Relaxed structures: In2GaN3

Biaxial strain was applied to In2GaN3 in the (0001) plane. Positive strain is tensile. The atoms and the rest of the lattice relaxed, so that the only stress is the imposed one.

In2GaN3 (P3m1), -1.5% biaxial strain in the (0001) plane, relaxed in PBEsol (VASP):
{"group": "P3m1", "cell": {"a": 3.365, "c": 16.914}, "sites": [["Ga", "1a", 0, 0, 0.34], ["Ga", "1a", 0, 0, 0.6647], ["In", "1a", 0, 0, 0.0017], ["In", "1c", "2/3", "1/3", 0.1771], ["In", "1c", "2/3", "1/3", 0.5018], ["In", "1c", "2/3", "1/3", 0.8264], ["N", "1a", 0, 0, 0.1281], ["N", "1a", 0, 0, 0.4536], ["N", "1a", 0, 0, 0.7783], ["N", "1c", "2/3", "1/3", 0.3053], ["N", "1c", "2/3", "1/3", 0.63], ["N", "1c", "2/3", "1/3", 0.9529]]}

In2GaN3 (P3m1), -3% biaxial strain in the (0001) plane, relaxed in PBEsol (VASP):
{"group": "P3m1", "cell": {"a": 3.314, "c": 17.077}, "sites": [["Ga", "1a", 0, 0, 0.3405], ["Ga", "1a", 0, 0, 0.6651], ["In", "1a", 0, 0, 0.0027], ["In", "1c", "2/3", "1/3", 0.1782], ["In", "1c", "2/3", "1/3", 0.5028], ["In", "1c", "2/3", "1/3", 0.8273], ["N", "1a", 0, 0, 0.1274], ["N", "1a", 0, 0, 0.4526], ["N", "1a", 0, 0, 0.7772], ["N", "1c", "2/3", "1/3", 0.3048], ["N", "1c", "2/3", "1/3", 0.6294], ["N", "1c", "2/3", "1/3", 0.952]]}

In2GaN3 (P3m1), -4.5% biaxial strain in the (0001) plane, relaxed in PBEsol (VASP):
{"group": "P3m1", "cell": {"a": 3.263, "c": 17.236}, "sites": [["Ga", "1a", 0, 0, 0.341], ["Ga", "1a", 0, 0, 0.6654], ["In", "1a", 0, 0, 0.0037], ["In", "1c", "2/3", "1/3", 0.1793], ["In", "1c", "2/3", "1/3", 0.5038], ["In", "1c", "2/3", "1/3", 0.8282], ["N", "1a", 0, 0, 0.1266], ["N", "1a", 0, 0, 0.4517], ["N", "1a", 0, 0, 0.7761], ["N", "1c", "2/3", "1/3", 0.3043], ["N", "1c", "2/3", "1/3", 0.6287], ["N", "1c", "2/3", "1/3", 0.9511]]}

In2GaN3 (P3m1), -4.5% biaxial strain in the (0001) plane, other dimensions held, relaxed in PBEsol (VASP):
{"group": "P3m1", "cell": {"a": 3.263, "c": 16.747}, "sites": [["Ga", "1a", 0, 0, 0.3402], ["Ga", "1a", 0, 0, 0.6646], ["In", "1a", 0, 0, 0.0029], ["In", "1c", "2/3", "1/3", 0.1787], ["In", "1c", "2/3", "1/3", 0.5031], ["In", "1c", "2/3", "1/3", 0.8274], ["N", "1a", 0, 0, 0.1274], ["N", "1a", 0, 0, 0.4524], ["N", "1a", 0, 0, 0.7768], ["N", "1c", "2/3", "1/3", 0.3051], ["N", "1c", "2/3", "1/3", 0.6295], ["N", "1c", "2/3", "1/3", 0.9518]]}
